Relaxed structures: Ge2HfTiO6

In Ge2HfTiO6, every Ti atom was replaced by Si, Zr or Sn. Each began in the structure of Ge2HfTiO6, and the atoms and the lattice relaxed within its symmetry.

Ge2HfSiO6 (P4/mmm), held on the lattice of Ge2HfTiO6, relaxed in PBE (VASP):
{"group": "P4/mmm", "cell": {"a": 4.016, "c": 7.93}, "sites": [["Ge", "2g", 0, 0, 0.2105], ["Hf", "1d", 0.5, 0.5, 0.5], ["O", "2e", 0, 0.5, 0.5], ["O", "2f", 0, 0.5, 0], ["O", "2h", 0.5, 0.5, 0.2162], ["Si", "1c", 0.5, 0.5, 0]]}
